Crystal record: Al4In4Sb5As3 (P3m1)

Al4In4Sb5As3 was built from Al4B4P5As3 (P3m1; itself made from BP by substitution) by replacing P by Sb, then replacing B by In.

PBE: plane-wave DFT (VASP), gave the structure
PET-OMat-S: machine-learned potential, relaxed for itself

Computing times, on virtual CPUs of a shared server
Method | k-points | One run
PBE (VASP) | 7×7×1 | 6.5 min on 1 CPU
PET-OMat-S | n/a | under 1 s on 1 CPU
One run is the wall time to compute the 16-atom cell from scratch, at fixed geometry with those k-points, plus any analysis of its bands, orbitals and charges, which differs between methods.

An atom moved by 1.2 Å as the cell relaxed, so its bonds may not be those that it was built with.

Formation energy (eV/atom): PBE gives −0.161, PET-OMat-S gives −0.157
Volume per atom (Å³): PBE gives 30.66, PET-OMat-S gives 30.69
Bulk modulus (GPa): PET-OMat-S gives 46

mBJ in the program VASP has no result, as it failed a test of convergence.

At 0 K, PET-OMat-S finds a vibration that is very soft or unstable.

The crystal is trigonal (P3m1). Its primitive cell in fractional coordinates:
a, b, c = 4.408, 4.408, 29.153 Å; α, β, γ = 90°, 90°, 120°
In 0.6667 0.3333 0.1171
In 0.3333 0.6667 0.9958
In 0.6667 0.3333 0.3917
In 0.3333 0.6667 0.2548
Al 0.6667 0.3333 0.6312
Al 0.3333 0.6667 0.5069
Al 0.6667 0.3333 0.8646
Al 0.3333 0.6667 0.7407
Sb 0.6667 0.3333 0.2158
Sb 0.3333 0.6667 0.3524
Sb 0.3333 0.6667 0.5998
Sb 0.6667 0.3333 0.957
Sb 0.3333 0.6667 0.8338
As 0.3333 0.6667 0.0876
As 0.6667 0.3333 0.4837
As 0.6667 0.3333 0.7171